Relaxed structures: WMoS2Se2

In WMoS2Se2, every Mo atom was replaced by Zr, Hf or Ta. Each began in the structure of WMoS2Se2, and the atoms and the lattice relaxed within its symmetry.

WZrS2Se2 (Pm), relaxed in r2SCAN+D3(BJ) (VASP):
{"group": "Pm", "cell": {"a": 6.0, "b": 3.392, "c": 12.585, "beta": 90.4}, "sites": [["S", "1a", 0.8519, 0, 0.875], ["S", "1b", 0.3106, 0.5, 0.8729], ["S", "1b", 0.3124, 0.5, 0.6327], ["S", "1b", 0.6579, 0.5, 0.3777], ["Se", "1a", 0.18, 0, 0.1233], ["Se", "1a", 0.1867, 0, 0.3808], ["Se", "1a", 0.8427, 0, 0.6158], ["Se", "1b", 0.6566, 0.5, 0.1103], ["W", "1a", 0.1653, 0, 0.7518], ["W", "1b", 0.3525, 0.5, 0.2514], ["Zr", "1a", 0.8162, 0, 0.2531], ["Zr", "1b", 0.667, 0.5, 0.7552]]}

WZrS2Se2 (Pm), relaxed in PBE+D3(BJ) (VASP):
{"group": "Pm", "cell": {"a": 5.949, "b": 3.369, "c": 12.28, "beta": 90.5}, "sites": [["S", "1a", 0.8518, 0, 0.8794], ["S", "1b", 0.3116, 0.5, 0.8768], ["S", "1b", 0.3136, 0.5, 0.629], ["S", "1b", 0.6584, 0.5, 0.382], ["Se", "1a", 0.1785, 0, 0.1183], ["Se", "1a", 0.1875, 0, 0.3857], ["Se", "1a", 0.8419, 0, 0.6107], ["Se", "1b", 0.6565, 0.5, 0.1058], ["W", "1a", 0.1646, 0, 0.7518], ["W", "1b", 0.3501, 0.5, 0.2513], ["Zr", "1a", 0.8177, 0, 0.2537], ["Zr", "1b", 0.6679, 0.5, 0.7554]]}

WHfS2Se2 (Pm), relaxed in r2SCAN+D3(BJ) (VASP):
{"group": "Pm", "cell": {"a": 5.956, "b": 3.372, "c": 12.615, "beta": 90.4}, "sites": [["Hf", "1a", 0.8167, 0, 0.2533], ["Hf", "1b", 0.6643, 0.5, 0.7551], ["S", "1a", 0.8474, 0, 0.8735], ["S", "1b", 0.314, 0.5, 0.8729], ["S", "1b", 0.3155, 0.5, 0.6326], ["S", "1b", 0.6625, 0.5, 0.3766], ["Se", "1a", 0.1775, 0, 0.1235], ["Se", "1a", 0.1839, 0, 0.3807], ["Se", "1a", 0.8393, 0, 0.6172], ["Se", "1b", 0.6605, 0.5, 0.1117], ["W", "1a", 0.1673, 0, 0.7516], ["W", "1b", 0.351, 0.5, 0.2513]]}

WHfS2Se2 (Pm), relaxed in PBE+D3(BJ) (VASP):
{"group": "Pm", "cell": {"a": 5.918, "b": 3.354, "c": 12.332, "beta": 90.49}, "sites": [["Hf", "1a", 0.8196, 0, 0.2539], ["Hf", "1b", 0.6641, 0.5, 0.7555], ["S", "1a", 0.8481, 0, 0.8777], ["S", "1b", 0.3138, 0.5, 0.8767], ["S", "1b", 0.3155, 0.5, 0.6289], ["S", "1b", 0.662, 0.5, 0.3806], ["Se", "1a", 0.1771, 0, 0.1185], ["Se", "1a", 0.1856, 0, 0.3855], ["Se", "1a", 0.8387, 0, 0.6125], ["Se", "1b", 0.6601, 0.5, 0.1073], ["W", "1a", 0.1668, 0, 0.7516], ["W", "1b", 0.3485, 0.5, 0.2511]]}

WTaS2Se2 (Pm), relaxed in r2SCAN+D3(BJ) (VASP):
{"group": "Pm", "cell": {"a": 5.745, "b": 3.317, "c": 12.593, "beta": 90.63}, "sites": [["S", "1a", 0.8358, 0, 0.8724], ["S", "1b", 0.3212, 0.5, 0.6328], ["S", "1b", 0.3248, 0.5, 0.874], ["S", "1b", 0.6729, 0.5, 0.3739], ["Se", "1a", 0.1715, 0, 0.1219], ["Se", "1a", 0.1787, 0, 0.3828], ["Se", "1a", 0.8282, 0, 0.6178], ["Se", "1b", 0.6671, 0.5, 0.1138], ["Ta", "1a", 0.8259, 0, 0.2523], ["Ta", "1b", 0.6606, 0.5, 0.7536], ["W", "1a", 0.1628, 0, 0.7528], ["W", "1b", 0.3505, 0.5, 0.2519]]}

WTaS2Se2 (Pm), relaxed in PBE+D3(BJ) (VASP):
{"group": "Pm", "cell": {"a": 5.706, "b": 3.295, "c": 12.34, "beta": 90.76}, "sites": [["S", "1a", 0.8356, 0, 0.8763], ["S", "1b", 0.3193, 0.5, 0.6289], ["S", "1b", 0.3242, 0.5, 0.8777], ["S", "1b", 0.6746, 0.5, 0.3779], ["Se", "1a", 0.1721, 0, 0.1171], ["Se", "1a", 0.1806, 0, 0.3876], ["Se", "1a", 0.8262, 0, 0.6136], ["Se", "1b", 0.6675, 0.5, 0.1097], ["Ta", "1a", 0.8288, 0, 0.2525], ["Ta", "1b", 0.6589, 0.5, 0.7537], ["W", "1a", 0.1619, 0, 0.7529], ["W", "1b", 0.3503, 0.5, 0.2521]]}

WHfS2Se2 (Pm), held on the lattice of WMoS2Se2, relaxed in r2SCAN+D3(BJ) (VASP):
{"group": "Pm", "cell": {"a": 5.598, "b": 3.234, "c": 12.722, "beta": 90.48}, "sites": [["Hf", "1a", 0.8175, 0, 0.2543], ["Hf", "1b", 0.6776, 0.5, 0.7549], ["S", "1a", 0.8407, 0, 0.8804], ["S", "1b", 0.319, 0.5, 0.6323], ["S", "1b", 0.3201, 0.5, 0.8735], ["S", "1b", 0.666, 0.5, 0.3801], ["Se", "1a", 0.1752, 0, 0.1197], ["Se", "1a", 0.1837, 0, 0.384], ["Se", "1a", 0.8333, 0, 0.6103], ["Se", "1b", 0.6633, 0.5, 0.1082], ["W", "1a", 0.1571, 0, 0.7517], ["W", "1b", 0.3466, 0.5, 0.2506]]}

WHfS2Se2 (Pm), held on the lattice of WMoS2Se2, relaxed in PBE+D3(BJ) (VASP):
{"group": "Pm", "cell": {"a": 5.563, "b": 3.215, "c": 12.452, "beta": 90.5}, "sites": [["Hf", "1a", 0.8209, 0, 0.2554], ["Hf", "1b", 0.6747, 0.5, 0.7555], ["S", "1a", 0.8412, 0, 0.8845], ["S", "1b", 0.3187, 0.5, 0.6281], ["S", "1b", 0.319, 0.5, 0.8777], ["S", "1b", 0.6657, 0.5, 0.3845], ["Se", "1a", 0.1754, 0, 0.1144], ["Se", "1a", 0.1855, 0, 0.3895], ["Se", "1a", 0.8325, 0, 0.6055], ["Se", "1b", 0.6635, 0.5, 0.103], ["W", "1a", 0.1584, 0, 0.7516], ["W", "1b", 0.3444, 0.5, 0.2503]]}
